Relaxed structures: Pt10CdIn

Biaxial strain was applied to Pt10CdIn in the (001) plane. Positive strain is tensile. Indices refer to the conventional cell of the ordered crystal (Cmmm). The atoms and the rest of the lattice relaxed, so that the only stress is the imposed one.

Pt10CdIn (Cmmm), relaxed in r2SCAN (VASP):
{"group": "Cmmm", "cell": {"a": 4.015, "b": 12.046, "c": 7.884}, "sites": [["Cd", "2c", 0, 0.5, 0.5], ["In", "2b", 0, 0.5, 0], ["Pt", "4i", 0, 0.1644, 0], ["Pt", "4j", 0, 0.1658, 0.5], ["Pt", "4k", 0, 0, 0.2494], ["Pt", "8n", 0, 0.3295, 0.2496]]}

Pt10CdIn (Cmmm), relaxed in PBEsol (VASP):
{"group": "Cmmm", "cell": {"a": 3.983, "b": 11.956, "c": 7.842}, "sites": [["Cd", "2c", 0, 0.5, 0.5], ["In", "2b", 0, 0.5, 0], ["Pt", "4i", 0, 0.1652, 0], ["Pt", "4j", 0, 0.1664, 0.5], ["Pt", "4k", 0, 0, 0.2495], ["Pt", "8n", 0, 0.3296, 0.2498]]}

Pt10CdIn (Cmmm), -0.8% biaxial strain in the (001) plane, relaxed in r2SCAN (VASP):
{"group": "Cmmm", "cell": {"a": 3.983, "b": 11.949, "c": 7.974}, "sites": [["Cd", "2c", 0, 0.5, 0.5], ["In", "2b", 0, 0.5, 0], ["Pt", "4i", 0, 0.1647, 0], ["Pt", "4j", 0, 0.1661, 0.5], ["Pt", "4k", 0, 0, 0.2494], ["Pt", "8n", 0, 0.3299, 0.2497]]}

Pt10CdIn (Cmmm), -0.8% biaxial strain in the (001) plane, relaxed in PBEsol (VASP):
{"group": "Cmmm", "cell": {"a": 3.952, "b": 11.858, "c": 7.931}, "sites": [["Cd", "2c", 0, 0.5, 0.5], ["In", "2b", 0, 0.5, 0], ["Pt", "4i", 0, 0.1654, 0], ["Pt", "4j", 0, 0.1665, 0.5], ["Pt", "4k", 0, 0, 0.2495], ["Pt", "8n", 0, 0.33, 0.2499]]}

Pt10CdIn (Cmmm), +0.8% biaxial strain in the (001) plane, relaxed in r2SCAN (VASP):
{"group": "Cmmm", "cell": {"a": 4.047, "b": 12.142, "c": 7.797}, "sites": [["Cd", "2c", 0, 0.5, 0.5], ["In", "2b", 0, 0.5, 0], ["Pt", "4i", 0, 0.1641, 0], ["Pt", "4j", 0, 0.1655, 0.5], ["Pt", "4k", 0, 0, 0.2493], ["Pt", "8n", 0, 0.329, 0.2495]]}

Pt10CdIn (Cmmm), +0.8% biaxial strain in the (001) plane, relaxed in PBEsol (VASP):
{"group": "Cmmm", "cell": {"a": 4.015, "b": 12.05, "c": 7.756}, "sites": [["Cd", "2c", 0, 0.5, 0.5], ["In", "2b", 0, 0.5, 0], ["Pt", "4i", 0, 0.165, 0], ["Pt", "4j", 0, 0.1662, 0.5], ["Pt", "4k", 0, 0, 0.2494], ["Pt", "8n", 0, 0.3293, 0.2497]]}

Pt10CdIn (Cmmm), +1.6% biaxial strain in the (001) plane, relaxed in r2SCAN (VASP):
{"group": "Cmmm", "cell": {"a": 4.079, "b": 12.238, "c": 7.707}, "sites": [["Cd", "2c", 0, 0.5, 0.5], ["In", "2b", 0, 0.5, 0], ["Pt", "4i", 0, 0.1637, 0], ["Pt", "4j", 0, 0.1652, 0.5], ["Pt", "4k", 0, 0, 0.2493], ["Pt", "8n", 0, 0.3286, 0.2493]]}

Pt10CdIn (Cmmm), +1.6% biaxial strain in the (001) plane, relaxed in PBEsol (VASP):
{"group": "Cmmm", "cell": {"a": 4.047, "b": 12.145, "c": 7.668}, "sites": [["Cd", "2c", 0, 0.5, 0.5], ["In", "2b", 0, 0.5, 0], ["Pt", "4i", 0, 0.1647, 0], ["Pt", "4j", 0, 0.1659, 0.5], ["Pt", "4k", 0, 0, 0.2494], ["Pt", "8n", 0, 0.3288, 0.2496]]}

Pt10CdIn (Cmmm), +1.6% biaxial strain in the (001) plane, other dimensions held, relaxed in r2SCAN (VASP):
{"group": "Cmmm", "cell": {"a": 4.079, "b": 12.238, "c": 7.885}, "sites": [["Cd", "2c", 0, 0.5, 0.5], ["In", "2b", 0, 0.5, 0], ["Pt", "4i", 0, 0.1639, 0], ["Pt", "4j", 0, 0.1656, 0.5], ["Pt", "4k", 0, 0, 0.2491], ["Pt", "8n", 0, 0.3286, 0.2494]]}

Pt10CdIn (Cmmm), +1.6% biaxial strain in the (001) plane, other dimensions held, relaxed in PBEsol (VASP):
{"group": "Cmmm", "cell": {"a": 4.047, "b": 12.145, "c": 7.843}, "sites": [["Cd", "2c", 0, 0.5, 0.5], ["In", "2b", 0, 0.5, 0], ["Pt", "4i", 0, 0.165, 0], ["Pt", "4j", 0, 0.1663, 0.5], ["Pt", "4k", 0, 0, 0.2493], ["Pt", "8n", 0, 0.3288, 0.2496]]}
